Relaxed structures: HfSe2

Sheets with different numbers of (0001) layers were taken from layered HfSe2, stacked as in the bulk. Each sheet stands free in vacuum, and its atoms and in-plane lattice relaxed.

A sheet of HfSe2 (P-3m1), 3 layers, relaxed in r2SCAN+D3(BJ) (VASP):
9
Lattice="3.747 0 0 -1.8735 3.245 0 0 0 28.3287" pbc="T T F"
Se 0 2.163 6.388
Hf 0 0 7.943
Se 1.874 1.082 9.496
Se 0 2.163 12.611
Hf 0 0 14.164
Se 1.874 1.082 15.717
Se 0 2.163 18.832
Hf 0 0 20.386
Se 1.874 1.082 21.941
